K2PbNiAs2 (Cmce)

The starting structure is that of K2LiInAs2 (Cmce), with Li replaced by Ni, and In replaced by Pb.

VASP relaxed the atoms and the lattice in PBE, with PBE PAW potentials (K_sv, Ni_pv, As, Pb_d), a 520 eV cutoff, Gaussian smearing of 0.1 eV and 3×3×4 k-points along the computed cell's own vectors. The spins are collinear and spin–orbit coupling is left out, so no moment has an orbital part. An atom's moment is the part within a sphere round it, so the atoms' moments needn't add up to the cell's.

Computing times, on virtual CPUs of a shared server
Method | k-points | Work | Runs | Total CPU time
PBE (VASP) | 3×3×4 | 1 cell of 24 atoms, relaxed | 5 | 4.3 h
A total includes any relaxation, mostly from another method's geometry, and further runs for band edges, spin states, other properties or references, whose cells and meshes can differ.

A machine-learned potential finds that the relaxed structure, once disturbed, distorts and gains about 57 meV per atom or more. The atoms moved far, or the cell changed much in shape, as it relaxed. So its bonds may not be those of the starting structure. The PBE formation energy is against the pure elements, each relaxed by the same method, and has no fitted corrections. In a test on known compounds, such values lay typically 0.05 eV per atom from measured enthalpies, and over 0.18 in one case of ten. It doesn't show whether the crystal is stable against other compounds.

The crystal is orthorhombic (Cmce). Its 24-atom cell in fractional coordinates:
a, b, c = 9.982, 9.982, 6.908 Å; α, β, γ = 90°, 90°, 96.97°
K 0.5786 0.9214 0.75
K 0.9214 0.5786 0.25
K 0.4214 0.0786 0.25
K 0.0786 0.4214 0.75
K 0.6798 0.3202 0.7436
K 0.8202 0.1798 0.2436
K 0.3202 0.6798 0.2564
K 0.1798 0.8202 0.7564
Ni 0.6441 0.6441 0
Ni 0.8559 0.8559 0.5
Ni 0.3559 0.3559 0
Ni 0.1441 0.1441 0.5
As 0.3488 0.1512 0.75
As 0.1512 0.3488 0.25
As 0.6512 0.8488 0.25
As 0.8488 0.6512 0.75
As 0.93 0.07 0.6419
As 0.57 0.43 0.1419
As 0.07 0.93 0.3581
As 0.43 0.57 0.8581
Pb 0.876 0.876 0
Pb 0.624 0.624 0.5
Pb 0.124 0.124 0
Pb 0.376 0.376 0.5

Spin moments in μB, in the same order of atoms:
PBE: 0.00 0.00 0.00 0.00 0.00 0.00 0.00 0.00 0.00 0.00 0.00 0.00 0.00 0.00 0.00 0.00 0.00 0.00 0.00 0.00 0.00 0.00 0.00 0.00

Net spin moment of the 24-atom cell: PBE gives 0.00 μB
Formation energy: PBE gives −0.173 eV/atom
Volume: PBE gives 28.47 Å³ per atom

In PBE the state given has no atom with a moment of 0.1 μB or more, and no gap or one of under 0.1 eV. Its spins started with sizes of 1.5 μB on Ni. The crystal was first relaxed from a start with parallel spins, and two other patterns of signs were then tried at that geometry. Both ended with much the same moments as the first. An order that wasn't tried may lie lower. The relaxation kept the symmetry of the atoms and their starting spins. Any distortions of under 0.02 Å were then averaged out.